Relaxed structures: Bi3SbTe6

Biaxial strain was applied to Bi3SbTe6 in the (001) plane. Positive strain is tensile. Indices refer to the conventional cell of the ordered crystal (Cm). On the hexagonal axes of the simpler crystal in which Sb and Bi aren't told apart, (001) is of the type {0001}. The atoms and the rest of the lattice relaxed, so that the only stress is the imposed one.

Bi3SbTe6 (R3m), -1% biaxial strain in the (001) plane, relaxed in PBE+D3(BJ) (VASP):
{"group": "Cm", "cell": {"a": 7.472, "b": 4.311, "c": 20.494, "beta": 96.96}, "sites": [["Bi", "2a", 0.2001, 0, 0.5999], ["Bi", "2a", 0.2994, 0.5, 0.3979], ["Bi", "2a", 0.3011, 0, 0.9033], ["Sb", "2a", 0.1998, 0.5, 0.0995], ["Te", "2a", 0.0014, 0, 0.0044], ["Te", "2a", 0.1036, 0, 0.3106], ["Te", "2a", 0.1053, 0.5, 0.8159], ["Te", "2a", 0.3941, 0, 0.1826], ["Te", "2a", 0.3957, 0.5, 0.6871], ["Te", "2a", 0.4996, 0, 0.4988]]}

Bi3SbTe6 (R3m), -0.5% biaxial strain in the (001) plane, relaxed in PBE+D3(BJ) (VASP):
{"group": "Cm", "cell": {"a": 7.509, "b": 4.333, "c": 20.388, "beta": 97.03}, "sites": [["Bi", "2a", 0.2001, 0, 0.6], ["Bi", "2a", 0.2993, 0.5, 0.3977], ["Bi", "2a", 0.301, 0, 0.9033], ["Sb", "2a", 0.1998, 0.5, 0.0997], ["Te", "2a", 0.0014, 0, 0.0045], ["Te", "2a", 0.1036, 0, 0.3105], ["Te", "2a", 0.1053, 0.5, 0.8159], ["Te", "2a", 0.3942, 0, 0.1827], ["Te", "2a", 0.3957, 0.5, 0.6871], ["Te", "2a", 0.4996, 0, 0.4987]]}

Bi3SbTe6 (R3m), +0.5% biaxial strain in the (001) plane, relaxed in PBE+D3(BJ) (VASP):
{"group": "Cm", "cell": {"a": 7.585, "b": 4.376, "c": 20.173, "beta": 97.18}, "sites": [["Bi", "2a", 0.2001, 0, 0.6], ["Bi", "2a", 0.2992, 0.5, 0.3974], ["Bi", "2a", 0.301, 0, 0.9033], ["Sb", "2a", 0.1999, 0.5, 0.1], ["Te", "2a", 0.0015, 0, 0.0046], ["Te", "2a", 0.1035, 0, 0.3103], ["Te", "2a", 0.1053, 0.5, 0.816], ["Te", "2a", 0.3943, 0, 0.1829], ["Te", "2a", 0.3957, 0.5, 0.687], ["Te", "2a", 0.4996, 0, 0.4986]]}

Bi3SbTe6 (R3m), +1% biaxial strain in the (001) plane, relaxed in PBE+D3(BJ) (VASP):
{"group": "Cm", "cell": {"a": 7.622, "b": 4.398, "c": 20.061, "beta": 97.26}, "sites": [["Bi", "2a", 0.2001, 0, 0.6001], ["Bi", "2a", 0.2991, 0.5, 0.3972], ["Bi", "2a", 0.301, 0, 0.9032], ["Sb", "2a", 0.2, 0.5, 0.1001], ["Te", "2a", 0.0015, 0, 0.0046], ["Te", "2a", 0.1034, 0, 0.3101], ["Te", "2a", 0.1053, 0.5, 0.8159], ["Te", "2a", 0.3943, 0, 0.183], ["Te", "2a", 0.3958, 0.5, 0.6871], ["Te", "2a", 0.4995, 0, 0.4986]]}

Bi3SbTe6 (R3m), +1% biaxial strain in the (001) plane, other dimensions held, relaxed in PBE+D3(BJ) (VASP):
{"group": "Cm", "cell": {"a": 7.622, "b": 4.398, "c": 20.271, "beta": 97.13}, "sites": [["Bi", "2a", 0.1998, 0, 0.5997], ["Bi", "2a", 0.2993, 0.5, 0.3978], ["Bi", "2a", 0.3012, 0, 0.9036], ["Sb", "2a", 0.1997, 0.5, 0.0996], ["Te", "2a", 0.0015, 0, 0.0045], ["Te", "2a", 0.104, 0, 0.3113], ["Te", "2a", 0.1059, 0.5, 0.817], ["Te", "2a", 0.3938, 0, 0.1819], ["Te", "2a", 0.3951, 0.5, 0.686], ["Te", "2a", 0.4996, 0, 0.4986]]}
